Relaxed structures: Tm2Au2In

Films of Tm2Au2In with (100) faces were cut to different thicknesses. Each has the bulk's composition, and bare surfaces. The in-plane lattice was held at the bulk's, and all atoms relaxed.

Tm2Au2In (P4/mbm), spin-polarized, relaxed in PBEsol (VASP):
{"group": "P4/mbm", "cell": {"a": 7.759, "c": 3.78}, "sites": [["Au", "4h", 0.1283, 0.3717, 0.5], ["In", "2b", 0, 0, 0.5], ["Tm", "4g", 0.1725, 0.6725, 0]]}

The (100) surface of Tm2Au2In (P4/mbm), 3.9 Å film, spin-polarized, relaxed in PBEsol (VASP):
5
Lattice="7.7588 0 0 0 3.7797 0 0 0 15.6637" pbc="T T F"
Tm 5.157 0 6.7
Au 2.731 1.89 6.779
In 0 1.89 7.832
Au 5.028 1.89 8.884
Tm 2.602 0 8.964
